Relaxed structures: Hf3TiC4

In Hf3TiC4, one Ti atom in 6 was replaced by Mg, Zr or Ta. All runs used one cell of 48 atoms, in which the atoms and the lattice relaxed.

Hf3TiC4 (C2/m), relaxed in r2SCAN:
{"group": "C2/m", "cell": {"a": 5.603, "b": 3.235, "c": 21.129, "beta": 95.07}, "sites": [["C", "2a", 0, 0, 0], ["C", "2d", 0, 0.5, 0.5], ["C", "4i", 0.124, 0.5, 0.8719], ["C", "4i", 0.1241, 0, 0.3722], ["C", "4i", 0.2481, 0, 0.7442], ["Hf", "4i", 0.0641, 0, 0.1924], ["Hf", "4i", 0.188, 0.5, 0.0641], ["Hf", "4i", 0.188, 0, 0.5641], ["Ti", "4i", 0.062, 0.5, 0.6858]]}

Hf3TiC4 (C2/m), relaxed in PBEsol:
{"group": "C2/m", "cell": {"a": 5.562, "b": 3.211, "c": 20.972, "beta": 95.08}, "sites": [["C", "2a", 0, 0, 0], ["C", "2d", 0, 0.5, 0.5], ["C", "4i", 0.1239, 0.5, 0.8718], ["C", "4i", 0.124, 0, 0.372], ["C", "4i", 0.2479, 0, 0.7438], ["Hf", "4i", 0.0641, 0, 0.1926], ["Hf", "4i", 0.188, 0.5, 0.0642], ["Hf", "4i", 0.1881, 0, 0.5641], ["Ti", "4i", 0.062, 0.5, 0.6858]]}

Mg substituting for Ti in Hf3TiC4 (C2/m), 1 in 6, relaxed in r2SCAN:
48
Lattice="4.8684 2.8106 -0.0002 -4.8686 2.8109 0.0005 -1.6244 0.9378 21.0548" pbc="T T T"
C -4.869 2.811 0.009
C -1.623 2.811 0.008
C 1.622 2.811 0.008
Hf -1.623 0.937 1.355
Hf -3.246 3.748 1.356
Hf 0 3.748 1.35
C -3.245 1.874 2.699
C 0 1.873 2.699
C -1.624 4.685 2.7
Hf -1.623 2.811 4.05
Hf 1.623 2.811 4.05
Hf -0.001 5.621 4.05
C -1.623 0.939 5.384
C -3.247 3.747 5.384
C 0.001 3.747 5.384
Ti -3.246 1.874 6.608
Ti 0 1.874 6.608
Ti -1.624 4.685 6.615
C -1.623 2.812 7.831
C 1.624 2.81 7.83
C -0.002 5.621 7.831
Hf -1.623 0.944 9.177
Hf -3.252 3.745 9.177
Hf 0.005 3.745 9.177
C -3.246 1.874 10.502
C -0.001 1.874 10.501
C -1.624 4.685 10.516
Hf -1.624 2.822 11.888
Hf 1.632 2.805 11.888
Hf -0.01 5.616 11.888
C -1.624 1.012 13.168
C -3.311 3.711 13.169
C 0.064 3.711 13.168
Ti -3.247 1.875 14.442
Ti -0.001 1.874 14.442
Mg -1.624 4.685 14.44
C -1.624 2.736 15.714
C -4.804 2.85 15.714
C 1.556 2.849 15.713
Hf 3.244 3.738 16.997
Hf -3.238 3.754 16.997
Hf -0.011 3.754 16.997
C -3.247 1.875 18.383
C -0.002 1.875 18.383
C -1.624 4.685 18.367
Hf -4.864 2.815 19.709
Hf -1.625 2.805 19.708
Hf 1.615 2.815 19.708

Mg substituting for Ti in Hf3TiC4 (C2/m), 1 in 6, relaxed in PBEsol:
48
Lattice="4.8325 2.7902 0 -4.8324 2.79 0 -1.6108 0.93 20.8951" pbc="T T T"
C -4.832 2.79 0.008
C -1.611 2.79 0.008
C 1.611 2.79 0.008
Hf -1.611 0.93 1.348
Hf -3.222 3.72 1.348
Hf 0 3.72 1.344
C -3.221 1.86 2.682
C 0 1.86 2.682
C -1.611 4.65 2.682
Hf -1.61 2.791 4.023
Hf 1.611 2.79 4.023
Hf 0 5.58 4.023
C -1.611 0.931 5.352
C -3.223 3.72 5.352
C 0.001 3.72 5.352
Ti -3.221 1.86 6.558
Ti 0 1.86 6.558
Ti -1.611 4.65 6.564
C -1.611 2.791 7.766
C 1.612 2.79 7.766
C -0.001 5.58 7.766
Hf -1.611 0.936 9.101
Hf -3.227 3.717 9.101
Hf 0.006 3.717 9.101
C -3.222 1.86 10.426
C 0 1.86 10.426
C -1.611 4.65 10.437
Hf -1.611 2.801 11.791
Hf 1.62 2.785 11.791
Hf -0.009 5.575 11.791
C -1.611 1.003 13.076
C -3.285 3.684 13.076
C 0.063 3.684 13.076
Ti -3.222 1.86 14.33
Ti 0 1.86 14.33
Mg -1.611 4.65 14.328
C -1.611 2.717 15.584
C -4.769 2.827 15.584
C 1.547 2.827 15.584
Hf -3.213 3.725 16.871
Hf -0.009 3.726 16.871
Hf 3.221 3.71 16.871
C -3.222 1.86 18.237
C 0 1.86 18.237
C -1.611 4.65 18.224
Hf -4.827 2.793 19.562
Hf -1.611 2.784 19.562
Hf 1.605 2.793 19.562

Zr substituting for Ti in Hf3TiC4 (C2/m), 1 in 6, relaxed in r2SCAN:
48
Lattice="4.8678 2.8104 0.0001 -4.8679 2.8105 -0.0002 -1.6221 0.9365 21.1362" pbc="T T T"
C -4.868 2.811 0.022
C -1.623 2.81 0.022
C 1.623 2.81 0.022
Hf -1.623 0.937 1.371
Hf -3.245 3.747 1.371
Hf 0 3.747 1.372
C -3.245 1.874 2.714
C 0 1.874 2.714
C -1.622 4.684 2.714
Hf -4.868 2.811 4.065
Hf -1.623 2.81 4.065
Hf 1.622 2.811 4.065
C -1.623 0.936 5.398
C -3.245 3.747 5.398
C 0 3.747 5.399
Ti -3.245 1.874 6.624
Ti 0 1.874 6.624
Ti -1.623 4.684 6.623
C -4.867 2.81 7.847
C -1.622 2.81 7.847
C 1.622 2.81 7.847
Hf -1.622 0.937 9.182
Hf -3.245 3.747 9.182
Hf 0.001 3.747 9.182
C -3.245 1.873 10.533
C 0 1.873 10.533
C -1.622 4.684 10.528
Hf -4.865 2.811 11.875
Hf -1.622 2.808 11.875
Hf 1.621 2.811 11.875
C -1.622 0.977 13.219
C -3.28 3.727 13.219
C 0.036 3.727 13.219
Ti -3.245 1.873 14.496
Ti 0.001 1.873 14.496
Zr -1.622 4.684 14.496
C -4.833 2.83 15.779
C -1.622 2.771 15.779
C 1.589 2.83 15.779
Hf -1.622 0.939 17.118
Hf -3.247 3.746 17.118
Hf 0.002 3.746 17.118
C -3.245 1.873 18.465
C 0.001 1.873 18.465
C -1.622 4.684 18.47
Hf -4.867 2.81 19.813
Hf -1.622 2.81 19.813
Hf 1.623 2.81 19.813

Zr substituting for Ti in Hf3TiC4 (C2/m), 1 in 6, relaxed in PBEsol:
48
Lattice="4.8315 2.7893 -0.0001 -4.8317 2.7896 0.0003 -1.6115 0.9304 20.9794" pbc="T T T"
C -4.832 2.79 0.023
C -1.611 2.789 0.023
C 1.611 2.789 0.023
Hf -1.611 0.93 1.363
Hf -3.221 3.719 1.363
Hf 0 3.719 1.363
C -3.221 1.86 2.698
C 0 1.86 2.697
C -1.611 4.649 2.697
Hf -4.832 2.79 4.04
Hf -1.611 2.79 4.04
Hf 1.61 2.79 4.039
C -1.611 0.93 5.367
C -3.221 3.72 5.367
C -0.001 3.72 5.367
Ti -3.222 1.86 6.576
Ti 0 1.86 6.576
Ti -1.611 4.649 6.576
C -4.832 2.79 7.783
C -1.611 2.79 7.783
C 1.61 2.79 7.783
Hf -1.611 0.931 9.112
Hf -3.222 3.719 9.112
Hf 0 3.719 9.112
C -1.611 4.649 10.45
C -3.222 1.86 10.454
C 0 1.86 10.454
Hf -4.831 2.79 11.788
Hf -1.611 2.789 11.787
Hf 1.609 2.79 11.787
C -1.611 0.971 13.125
C -3.257 3.699 13.125
C 0.035 3.699 13.125
Ti -3.222 1.86 14.387
Ti 0 1.86 14.387
Zr -1.611 4.649 14.387
C -1.611 2.75 15.655
C -4.798 2.81 15.655
C 1.575 2.81 15.654
Hf -1.611 0.931 16.988
Hf -3.223 3.719 16.988
Hf 0 3.719 16.988
C -3.222 1.86 18.326
C -0.001 1.86 18.326
C -1.611 4.65 18.33
Hf -4.832 2.791 19.665
Hf -1.612 2.789 19.665
Hf 1.609 2.79 19.665

Ta substituting for Ti in Hf3TiC4 (C2/m), 1 in 6, relaxed in r2SCAN:
48
Lattice="4.8546 2.803 -0.0002 -4.8544 2.8027 0.0003 -1.6192 0.9348 21.0847" pbc="T T T"
C 0 0 0.005
C -1.618 2.803 0.005
C 1.618 2.803 0.005
Hf -1.618 0.934 1.362
Hf -3.236 3.737 1.362
Hf 0 3.737 1.363
C -3.236 1.868 2.702
C 0 1.869 2.702
C -1.618 4.671 2.702
Hf -4.855 2.803 4.056
Hf -1.618 2.803 4.055
Hf 1.618 2.803 4.055
C -1.618 0.934 5.393
C -3.236 3.737 5.393
C 0 3.737 5.393
Ti -3.237 1.868 6.613
Ti 0 1.869 6.613
Ti -1.618 4.671 6.612
C -4.855 2.803 7.845
C -1.619 2.803 7.844
C 1.617 2.803 7.844
Hf -3.235 3.738 9.17
Hf -0.002 3.738 9.17
Hf 3.236 3.736 9.17
C -3.237 1.869 10.536
C -0.001 1.869 10.536
C -1.619 4.672 10.533
Hf -4.85 2.806 11.864
Hf -1.619 2.798 11.863
Hf 1.613 2.806 11.863
C -3.235 3.738 13.229
C -0.002 3.738 13.228
C 3.236 3.736 13.228
Ti -3.237 1.869 14.462
Ti -0.001 1.869 14.462
Ta -1.619 4.672 14.462
C -1.619 2.805 15.697
C 1.619 2.802 15.697
C -0.002 5.605 15.697
Hf -1.619 0.94 17.06
Hf -3.242 3.735 17.06
Hf 0.004 3.735 17.06
C -3.237 1.869 18.391
C -0.001 1.869 18.39
C -1.619 4.672 18.394
Hf -1.619 2.805 19.754
Hf 1.619 2.803 19.754
Hf -0.002 5.605 19.754

Ta substituting for Ti in Hf3TiC4 (C2/m), 1 in 6, relaxed in PBEsol:
48
Lattice="4.8199 2.7824 -0.0001 -4.8202 2.7829 0.0003 -1.6076 0.9281 20.9268" pbc="T T T"
C 0 0 0.007
C -1.607 2.783 0.007
C 1.607 2.782 0.007
Hf -1.607 0.928 1.353
Hf -3.213 3.71 1.353
Hf 0 3.71 1.354
C -3.214 1.855 2.686
C 0 1.855 2.686
C -1.607 4.638 2.686
Hf -4.82 2.783 4.029
Hf -1.607 2.783 4.029
Hf 1.606 2.783 4.029
C -1.607 0.928 5.36
C -3.214 3.71 5.36
C 0 3.71 5.36
Ti -3.214 1.855 6.566
Ti 0 1.855 6.566
Ti -1.607 4.638 6.565
C -4.82 2.783 7.778
C -1.607 2.783 7.778
C 1.606 2.783 7.777
Hf -3.213 3.711 9.101
Hf -0.002 3.711 9.101
Hf 3.213 3.709 9.101
C -3.214 1.856 10.453
C -0.001 1.855 10.453
C -1.607 4.638 10.451
Hf -4.817 2.786 11.777
Hf -1.608 2.778 11.777
Hf 1.602 2.785 11.777
C -1.607 0.931 13.13
C -3.216 3.709 13.13
C 0.002 3.709 13.13
Ti -3.214 1.856 14.352
Ti -0.001 1.856 14.351
Ta -1.608 4.638 14.352
C -4.819 2.785 15.576
C -1.608 2.781 15.576
C 1.604 2.784 15.576
Hf -1.607 0.933 16.927
Hf -3.218 3.708 16.927
Hf 0.003 3.708 16.927
C -3.214 1.856 18.254
C -0.001 1.856 18.253
C -1.608 4.638 18.256
Hf -1.607 2.784 19.604
Hf 1.607 2.782 19.604
Hf -0.002 5.565 19.604
